Relaxed structures: Ca4MgSn3

One point defect at a time was put into Ca4MgSn3: Mg vacancy; Ca-on-Sn antisite (next to 8 Ca and 2 Sn); N interstitial. The perfect cell has 32 atoms. Its lattice was held, and the atoms relaxed.

Ca4MgSn3 (C2/c), relaxed in PBEsol (our DFT code):
{"group": "C2/c", "cell": {"a": 13.565, "b": 12.171, "c": 5.989, "beta": 116.2}, "sites": [["Ca", "8f", 0.0829, 0.218, 0.5828], ["Ca", "8f", 0.218, 0.0829, 0.2181], ["Mg", "4e", 0, 0.4997, 0.75], ["Sn", "4e", 0, 0.0001, 0.25], ["Sn", "8f", 0.1525, 0.3474, 0.1522]]}

A neutral Mg vacancy in Ca4MgSn3 (C2/c), 32-atom cell, relaxed in PBEsol (our DFT code):
{"group": "C2", "cell": {"a": 13.565, "b": 12.171, "c": 11.978, "beta": 116.2}, "sites": [["Ca", "4c", 0.0805, 0.2187, 0.1672], ["Ca", "4c", 0.0816, 0.7819, 0.4158], ["Ca", "4c", 0.0833, 0.7829, 0.9168], ["Ca", "4c", 0.0842, 0.2164, 0.6655], ["Ca", "4c", 0.2158, 0.9162, 0.2338], ["Ca", "4c", 0.2169, 0.0811, 0.4827], ["Ca", "4c", 0.218, 0.0838, 0.9849], ["Ca", "4c", 0.2196, 0.919, 0.7339], ["Mg", "2a", 0, 0.4997, 0], ["Mg", "4c", 0.0007, 0.5001, 0.2667], ["Sn", "2a", 0, 0.001, 0], ["Sn", "2b", 0, 0.9992, 0.5], ["Sn", "4c", 0.002, 0.9998, 0.7508], ["Sn", "4c", 0.1496, 0.6517, 0.2029], ["Sn", "4c", 0.1531, 0.3489, 0.9483], ["Sn", "4c", 0.1543, 0.344, 0.4538], ["Sn", "4c", 0.1579, 0.6556, 0.702]]}

A neutral Mg vacancy in Ca4MgSn3 (C2/c), 32-atom cell, relaxed in LDA (CP2K):
{"group": "C2", "cell": {"a": 13.446, "b": 12.071, "c": 11.849, "beta": 116.14}, "sites": [["Ca", "4c", 0.0805, 0.2195, 0.1671], ["Ca", "4c", 0.0814, 0.781, 0.416], ["Ca", "4c", 0.0833, 0.7821, 0.9166], ["Ca", "4c", 0.084, 0.2172, 0.6654], ["Ca", "4c", 0.2166, 0.9163, 0.2342], ["Ca", "4c", 0.2178, 0.081, 0.4829], ["Ca", "4c", 0.2187, 0.0837, 0.9853], ["Ca", "4c", 0.2204, 0.919, 0.7345], ["Mg", "2a", 0, 0.5, 0], ["Mg", "4c", 0, 0.5, 0.269], ["Sn", "2a", 0, 0.0009, 0], ["Sn", "2b", 0, 0.9991, 0.5], ["Sn", "4c", 0.0019, 0.9998, 0.7507], ["Sn", "4c", 0.1501, 0.6521, 0.2033], ["Sn", "4c", 0.1535, 0.3484, 0.9485], ["Sn", "4c", 0.155, 0.3434, 0.454], ["Sn", "4c", 0.1587, 0.6564, 0.7027]]}

A neutral Ca-on-Sn antisite (next to 8 Ca and 2 Sn) in Ca4MgSn3 (C2/c), 32-atom cell, relaxed in PBEsol (our DFT code):
32
Lattice="-6.0856 6.0856 2.9946 6.0856 6.0856 2.9946 0 0 -11.9784" pbc="T T T"
Sn 0.01 0.035 -10.405
Ca 1.082 2.823 -9.085
Ca 3.492 5.105 -8.983
Sn -1.828 4.203 -8.933
Mg 0.011 6.093 -7.487
Ca 3.184 7.192 -6.18
Ca -3.335 5.093 -6.087
Sn -1.862 7.94 -5.983
Ca 0.995 9.592 -5.993
Sn 1.941 4.232 -5.947
Ca -0.987 2.861 -5.825
Mg 0.014 6.086 -4.492
Ca 5.777 6.086 -4.492
Ca -0.987 9.31 -3.159
Ca 0.995 2.579 -2.991
Sn -1.862 4.231 -3
Sn 1.941 7.939 -3.037
Ca -3.335 7.078 -2.896
Ca 3.184 4.979 -2.803
Mg 0.011 6.078 -1.497
Sn -1.828 7.968 -0.051
Ca -1.003 2.655 -0.007
Sn 1.853 4.229 0.026
Ca -3.42 5.056 0.009
Ca 3.492 7.066 -0.001
Ca 1.082 9.349 0.101
Sn 0.01 12.136 1.421
Sn -6.049 6.086 1.497
Mg -0.007 6.086 1.497
Ca -3.42 7.115 2.985
Sn 1.853 7.943 2.969
Ca -1.003 9.516 3.002

A neutral Ca-on-Sn antisite (next to 8 Ca and 2 Sn) in Ca4MgSn3 (C2/c), 32-atom cell, relaxed in LDA (CP2K):
32
Lattice="-6.0353 6.0353 2.9623 6.0353 6.0353 2.9623 0 0 -11.8492" pbc="T T T"
Sn 0.014 0.034 -10.28
Ca 1.072 2.798 -8.977
Ca 3.461 5.064 -8.886
Sn -1.818 4.16 -8.836
Mg 0 6.039 -7.404
Ca 3.144 7.138 -6.127
Ca -3.31 5.055 -6.012
Sn 1.94 4.194 -5.882
Sn -1.848 7.879 -5.92
Ca 0.986 9.512 -5.926
Ca -0.973 2.849 -5.759
Mg 0.038 6.035 -4.443
Ca 5.666 6.035 -4.443
Ca -0.973 9.222 -3.128
Ca 0.986 2.558 -2.961
Sn -1.848 4.191 -2.967
Sn 1.94 7.876 -3.005
Ca -3.31 7.016 -2.875
Ca 3.144 4.932 -2.76
Mg 0 6.032 -1.483
Sn -1.818 7.911 -0.051
Ca -0.985 2.638 -0.006
Sn 1.846 4.187 0.033
Ca -3.385 5.018 0.007
Ca 3.461 7.007 -0.001
Ca 1.072 9.273 0.09
Sn 0.014 12.037 1.393
Sn -5.992 6.035 1.481
Mg -0.004 6.035 1.481
Sn 1.846 7.883 2.929
Ca -3.385 7.053 2.956
Ca -0.985 9.433 2.968

A neutral N interstitial in Ca4MgSn3 (C2/c), 32-atom cell, relaxed in PBEsol (our DFT code):
{"group": "P-1", "cell": {"a": 9.112, "b": 9.112, "c": 11.978, "alpha": 70.81, "beta": 70.81, "gamma": 83.8}, "sites": [["Ca", "2i", 0.1914, 0.8731, 0.602], ["Ca", "2i", 0.1918, 0.1268, 0.3021], ["Ca", "2i", 0.1987, 0.1325, 0.7948], ["Ca", "2i", 0.1998, 0.8665, 0.1064], ["Ca", "2i", 0.3618, 0.6996, 0.8566], ["Ca", "2i", 0.3621, 0.3, 0.9626], ["Ca", "2i", 0.3713, 0.697, 0.3569], ["Ca", "2i", 0.3716, 0.303, 0.4575], ["Mg", "2i", 0.0019, 0.5011, 0.1239], ["Mg", "2i", 0.0039, 0.4855, 0.3762], ["N", "1b", 0, 0, 0.5], ["Sn", "2i", 0.0002, 0.8054, 0.9235], ["Sn", "2i", 0.0013, 0.1946, 0.5838], ["Sn", "2i", 0.2969, 0.5, 0.6706], ["Sn", "2i", 0.3052, 0.4997, 0.1781], ["Sn", "2i", 0.4971, 0.9996, 0.6255], ["Sn", "2i", 0.4978, 0.0003, 0.126]]}

A neutral N interstitial in Ca4MgSn3 (C2/c), 32-atom cell, relaxed in LDA (CP2K):
{"group": "P-1", "cell": {"a": 9.035, "b": 9.035, "c": 11.849, "alpha": 70.86, "beta": 70.86, "gamma": 83.83}, "sites": [["Ca", "2i", 0.1916, 0.8724, 0.6027], ["Ca", "2i", 0.1921, 0.1273, 0.3013], ["Ca", "2i", 0.1984, 0.1335, 0.7947], ["Ca", "2i", 0.1997, 0.8657, 0.1065], ["Ca", "2i", 0.3612, 0.6993, 0.8565], ["Ca", "2i", 0.3616, 0.3005, 0.963], ["Ca", "2i", 0.3701, 0.6967, 0.3572], ["Ca", "2i", 0.3702, 0.3032, 0.4579], ["Mg", "2i", 0.0016, 0.5012, 0.1239], ["Mg", "2i", 0.0022, 0.4828, 0.3776], ["N", "1b", 0, 0, 0.5], ["Sn", "2i", 0.0001, 0.8065, 0.9232], ["Sn", "2i", 0.001, 0.194, 0.5853], ["Sn", "2i", 0.2987, 0.5001, 0.6705], ["Sn", "2i", 0.3055, 0.4995, 0.1781], ["Sn", "2i", 0.4974, 0.9998, 0.6253], ["Sn", "2i", 0.4981, 0.0001, 0.1259]]}
